Relaxed structures: Nb2V3Fe

In Nb2V3Fe, one Fe atom in 4 was replaced by Mn, Mo or Os. All runs used one cell of 24 atoms, in which the atoms and the lattice relaxed.

Mn substituting for Fe in Nb2V3Fe (R-3m), 1 in 4, relaxed in r2SCAN (VASP):
{"group": "R-3m", "cell": {"a": 10.067, "c": 11.897}, "sites": [["Fe", "9e", 0, 0.5, 0], ["Mn", "3a", 0, 0, 0], ["Nb", "6c", 0, 0, 0.3737], ["Nb", "18h", 0.0001, 0.5001, 0.3741], ["V", "18g", 0, 0.2496, 0.5], ["V", "18h", 0.0835, 0.1669, 0.1661]]}

Mn substituting for Fe in Nb2V3Fe (R-3m), 1 in 4, relaxed in PBEsol (VASP):
{"group": "R-3m", "cell": {"a": 9.944, "c": 11.903}, "sites": [["Fe", "9e", 0, 0.5, 0], ["Mn", "3a", 0, 0, 0], ["Nb", "6c", 0, 0, 0.3733], ["Nb", "18h", 0.0002, 0.5001, 0.3738], ["V", "18g", 0, 0.2495, 0.5], ["V", "18h", 0.0835, 0.167, 0.1662]]}

Mo substituting for Fe in Nb2V3Fe (R-3m), 1 in 4, relaxed in r2SCAN (VASP):
{"group": "R-3m", "cell": {"a": 10.107, "c": 12.014}, "sites": [["Fe", "9e", 0, 0.5, 0], ["Mo", "3a", 0, 0, 0], ["Nb", "6c", 0, 0, 0.3755], ["Nb", "18h", 0.0013, 0.5007, 0.3739], ["V", "18g", 0, 0.2488, 0.5], ["V", "18h", 0.0849, 0.1698, 0.1715]]}

Mo substituting for Fe in Nb2V3Fe (R-3m), 1 in 4, relaxed in PBEsol (VASP):
{"group": "R-3m", "cell": {"a": 9.989, "c": 12.006}, "sites": [["Fe", "9e", 0, 0.5, 0], ["Mo", "3a", 0, 0, 0], ["Nb", "6c", 0, 0, 0.375], ["Nb", "18h", 0.0018, 0.5009, 0.3737], ["V", "18g", 0, 0.2487, 0.5], ["V", "18h", 0.0849, 0.1698, 0.1712]]}

Os substituting for Fe in Nb2V3Fe (R-3m), 1 in 4, relaxed in r2SCAN (VASP):
{"group": "R-3m", "cell": {"a": 10.072, "c": 12.028}, "sites": [["Fe", "9e", 0, 0.5, 0], ["Nb", "6c", 0, 0, 0.375], ["Nb", "18h", 0.0005, 0.5003, 0.6265], ["Os", "3a", 0, 0, 0], ["V", "18g", 0, 0.2491, 0.5], ["V", "18h", 0.0846, 0.1691, 0.1716]]}

Os substituting for Fe in Nb2V3Fe (R-3m), 1 in 4, relaxed in PBEsol (VASP):
{"group": "R-3m", "cell": {"a": 9.953, "c": 12.029}, "sites": [["Fe", "9e", 0, 0.5, 0], ["Nb", "6c", 0, 0, 0.3743], ["Nb", "18h", 0, 0.5, 0.3732], ["Os", "3a", 0, 0, 0], ["V", "18g", 0, 0.2489, 0.5], ["V", "18h", 0.0846, 0.1693, 0.1712]]}
